Relaxed structures: WMoS2Se2

Biaxial strain was applied to a sheet of WMoS2Se2 in its plane. Positive strain is tensile. Only the atoms relaxed in the strained cells.

A sheet of WMoS2Se2, relaxed in PBE:
12
Lattice="11.2576 0 0 0 3.2548 0 0 0 16.4298" pbc="T T F"
Se 0.953 1.627 6.481
S 9.343 0 6.62
S 3.789 0 6.694
S 6.555 1.627 6.695
W 5.638 0 8.236
W 11.202 0 8.157
Mo 2.84 1.627 8.211
Mo 8.46 1.627 8.191
S 9.382 0 9.725
Se 3.748 0 9.934
Se 0.898 1.627 9.855
Se 6.613 1.627 9.936

A sheet of WMoS2Se2, +0.8% biaxial strain in its plane, relaxed in PBE:
12
Lattice="11.3479 0 0 0 3.2809 0 0 0 16.4298" pbc="T T F"
Se 0.959 1.64 6.492
S 9.418 0 6.629
S 3.821 0 6.702
S 6.609 1.64 6.704
W 5.684 0 8.235
W 11.288 0 8.157
Mo 2.865 1.64 8.211
Mo 8.529 1.64 8.192
S 9.457 0 9.718
Se 0.906 1.64 9.845
Se 3.78 0 9.924
Se 6.664 1.64 9.926

A sheet of WMoS2Se2, +1.6% biaxial strain in its plane, relaxed in PBE:
12
Lattice="11.438 0 0 0 3.307 0 0 0 16.4298" pbc="T T F"
Se 0.964 1.653 6.503
S 9.493 0 6.637
S 3.853 0 6.71
S 6.662 1.653 6.712
W 5.729 0 8.233
W 11.374 0 8.158
Mo 2.89 1.653 8.211
Mo 8.597 1.653 8.192
S 9.531 0 9.712
Se 0.913 1.653 9.835
Se 3.812 0 9.915
Se 6.716 1.653 9.916

A sheet of WMoS2Se2, +3.2% biaxial strain in its plane, relaxed in PBE:
12
Lattice="11.6181 0 0 0 3.359 0 0 0 16.4298" pbc="T T F"
Se 0.973 1.68 6.524
S 3.916 0 6.725
S 9.643 0 6.652
S 6.769 1.68 6.728
W 5.82 0 8.231
W 11.545 0 8.16
Mo 2.941 1.68 8.21
Mo 8.735 1.68 8.193
S 9.68 0 9.699
Se 0.927 1.68 9.816
Se 3.877 0 9.898
Se 6.819 1.68 9.898
